Relaxed structures: Co5Cu2Al7

The amount of Ir in Co5Cu2Al7 was varied, by putting it in place of one Co atom (site 2 of 3) in cells of 28 and 14 atoms. In each cell the atoms and the lattice relaxed.

Co5Cu2Al7 (P4/mmm), relaxed in HSE06 (our DFT code):
{"group": "P4/mmm", "cell": {"a": 2.807, "c": 20.734}, "sites": [["Al", "1a", 0, 0, 0], ["Al", "2g", 0, 0, 0.1366], ["Al", "2g", 0, 0, 0.2953], ["Al", "2g", 0, 0, 0.4318], ["Co", "1d", 0.5, 0.5, 0.5], ["Co", "2h", 0.5, 0.5, 0.0691], ["Co", "2h", 0.5, 0.5, 0.3632], ["Cu", "2h", 0.5, 0.5, 0.216]]}

Co5Cu2Al7 (P4/mmm), relaxed in HSEsol (our DFT code):
{"group": "P4/mmm", "cell": {"a": 2.788, "c": 20.544}, "sites": [["Al", "1a", 0, 0, 0], ["Al", "2g", 0, 0, 0.1369], ["Al", "2g", 0, 0, 0.2949], ["Al", "2g", 0, 0, 0.4317], ["Co", "1d", 0.5, 0.5, 0.5], ["Co", "2h", 0.5, 0.5, 0.0691], ["Co", "2h", 0.5, 0.5, 0.363], ["Cu", "2h", 0.5, 0.5, 0.2159]]}

Ir substituting for Co (site 2 of 3) in Co5Cu2Al7 (P4/mmm), 10% Ir, relaxed in PBEsol (our DFT code):
28
Lattice="-2.8389 2.8389 0 -2.8389 -2.8389 0 2.8389 0 20.6275" pbc="T T T"
Co -1.419 -1.419 1.402
Co -1.419 1.419 1.404
Al -2.839 0 2.786
Al 0 0 2.786
Cu -1.419 -1.419 4.341
Cu -1.419 1.419 4.357
Al -2.839 0 5.943
Al 0 0 5.943
Ir -1.419 -1.419 7.446
Co -1.419 1.419 7.462
Al -2.839 0 8.979
Al 0 0 8.979
Co -1.419 -1.419 10.385
Co -1.419 1.419 10.388
Al -2.839 0 11.803
Al 0 0 11.803
Co -1.419 -1.419 13.223
Co -1.419 1.419 13.227
Al -2.839 0 14.622
Al 0 0 14.622
Cu -1.419 -1.419 16.202
Cu -1.419 1.419 16.2
Al -2.839 0 17.779
Al 0 0 17.779
Co -1.419 -1.419 19.176
Co -1.419 1.419 19.175
Al -2.839 0 20.601
Al 0 0 20.601

Ir substituting for Co (site 2 of 3) in Co5Cu2Al7 (P4/mmm), 10% Ir, relaxed in r2SCAN (VASP):
28
Lattice="-2.8402 2.8402 0 -2.8402 -2.8402 0 2.8402 0 20.6093" pbc="T T T"
Co -1.42 -1.42 1.399
Co -1.42 1.42 1.401
Al -2.84 0 2.786
Al 0 0 2.786
Cu -1.42 -1.42 4.337
Cu -1.42 1.42 4.354
Al -2.84 0 5.938
Al 0 0 5.938
Ir -1.42 -1.42 7.44
Co -1.42 1.42 7.461
Al -2.84 0 8.971
Al 0 0 8.971
Co -1.42 -1.42 10.378
Co -1.42 1.42 10.378
Al -2.84 0 11.792
Al 0 0 11.792
Co -1.42 -1.42 13.208
Co -1.42 1.42 13.212
Al -2.84 0 14.61
Al 0 0 14.61
Cu -1.42 -1.42 16.187
Cu -1.42 1.42 16.185
Al -2.84 0 17.761
Al 0 0 17.761
Co -1.42 -1.42 19.16
Co -1.42 1.42 19.159
Al -2.84 0 20.582
Al 0 0 20.582

Ir substituting for Co (site 2 of 3) in Co5Cu2Al7 (P4/mmm), 20% Ir, spin-polarized, relaxed in PBEsol (our DFT code):
14
Lattice="2.8622 0 0 0 2.8622 0 0 0 20.5791" pbc="T T T"
Co 1.431 1.431 1.377
Al 0 0 2.741
Cu 1.431 1.431 4.279
Al 0 0 5.863
Ir 1.431 1.431 7.431
Al 0 0 9.019
Co 1.431 1.431 10.409
Al 0 0 11.819
Co 1.431 1.431 13.229
Al 0 0 14.61
Cu 1.431 1.431 16.174
Al 0 0 17.738
Co 1.431 1.431 19.119
Al 0 0 20.534

Ir substituting for Co (site 2 of 3) in Co5Cu2Al7 (P4/mmm), 20% Ir, spin-polarized, relaxed in r2SCAN (VASP) (doubtful):
14
Lattice="2.8986 0 0 0 2.8986 0 0 0 20.2249" pbc="T T T"
Co 1.449 1.449 1.341
Al 0 0 2.678
Cu 1.449 1.449 4.2
Al 0 0 5.762
Ir 1.449 1.449 7.303
Al 0 0 8.883
Co 1.449 1.449 10.245
Al 0 0 11.636
Co 1.449 1.449 13.051
Al 0 0 14.368
Cu 1.449 1.449 15.898
Al 0 0 17.424
Co 1.449 1.449 18.738
Al 0 0 20.158

Ir substituting for Co (site 2 of 3) in Co5Cu2Al7 (P4/mmm), 20% Ir, spin-polarized, relaxed in HSE06 (our DFT code) (doubtful):
14
Lattice="2.9072 0 0 0 2.9072 0 0 0 20.4715" pbc="T T T"
Co 1.454 1.454 1.377
Al 0 0 2.69
Cu 1.454 1.454 4.263
Al 0 0 5.87
Ir 1.454 1.454 7.389
Al 0 0 8.986
Co 1.454 1.454 10.341
Al 0 0 11.763
Co 1.454 1.454 13.215
Al 0 0 14.491
Cu 1.454 1.454 16.083
Al 0 0 17.676
Co 1.454 1.454 18.969
Al 0 0 20.422

Ir substituting for Co (site 2 of 3) in Co5Cu2Al7 (P4/mmm), 20% Ir, spin-polarized, relaxed in HSEsol (our DFT code) (doubtful):
14
Lattice="2.8841 0 0 0 2.8841 0 0 0 20.254" pbc="T T T"
Co 1.442 1.442 1.353
Al 0 0 2.657
Cu 1.442 1.442 4.21
Al 0 0 5.796
Ir 1.442 1.442 7.318
Al 0 0 8.903
Co 1.442 1.442 10.243
Al 0 0 11.645
Co 1.442 1.442 13.076
Al 0 0 14.349
Cu 1.442 1.442 15.915
Al 0 0 17.482
Co 1.442 1.442 18.761
Al 0 0 20.197
